Relaxed structures: ZnSiO3

In ZnSiO3, one Si atom in 8 was replaced by Al or Ga. All runs used one cell of 40 atoms, in which the atoms and the lattice relaxed.

Al substituting for Si in ZnSiO3 (R32), 1 in 8, spin-polarized, relaxed in PBEsol (VASP):
{"group": "R3", "cell": {"a": 9.838, "c": 12.842}, "sites": [["Al", "3a", 0, 0, 0.8949], ["O", "9b", 0.003, 0.6356, 0.9977], ["O", "9b", 0.0037, 0.321, 0.5018], ["O", "9b", 0.0163, 0.8488, 0.1676], ["O", "9b", 0.0299, 0.1993, 0.3336], ["O", "9b", 0.1407, 0.0061, 0.005], ["O", "9b", 0.1582, 0.6699, 0.1654], ["O", "9b", 0.1669, 0.6768, 0.4972], ["O", "9b", 0.1684, 0.4682, 0.3338], ["Si", "3a", 0, 0, 0.0993], ["Si", "9b", 0.0002, 0.499, 0.8988], ["Si", "9b", 0.0029, 0.5037, 0.1009], ["Zn", "3a", 0, 0, 0.3836], ["Zn", "3a", 0, 0, 0.6086], ["Zn", "9b", 0.0043, 0.5043, 0.3908], ["Zn", "9b", 0.0064, 0.5022, 0.6119]]}

Ga substituting for Si in ZnSiO3 (R32), 1 in 8, relaxed in PBEsol (VASP):
{"group": "R3", "cell": {"a": 9.866, "c": 12.878}, "sites": [["Ga", "3a", 0, 0, 0.8893], ["O", "9b", 0.0039, 0.6354, 0.997], ["O", "9b", 0.0053, 0.3206, 0.5029], ["O", "9b", 0.0176, 0.8499, 0.1684], ["O", "9b", 0.0294, 0.1994, 0.3337], ["O", "9b", 0.1422, 0.0058, 0.0078], ["O", "9b", 0.1586, 0.6749, 0.4965], ["O", "9b", 0.16, 0.6711, 0.1651], ["O", "9b", 0.1693, 0.4684, 0.3348], ["Si", "3a", 0, 0, 0.0997], ["Si", "9b", 0.0056, 0.505, 0.1004], ["Si", "9b", 0.1653, 0.3334, 0.2319], ["Zn", "3a", 0, 0, 0.3819], ["Zn", "3a", 0, 0, 0.6075], ["Zn", "9b", 0.0051, 0.5056, 0.3896], ["Zn", "9b", 0.0064, 0.5022, 0.6124]]}
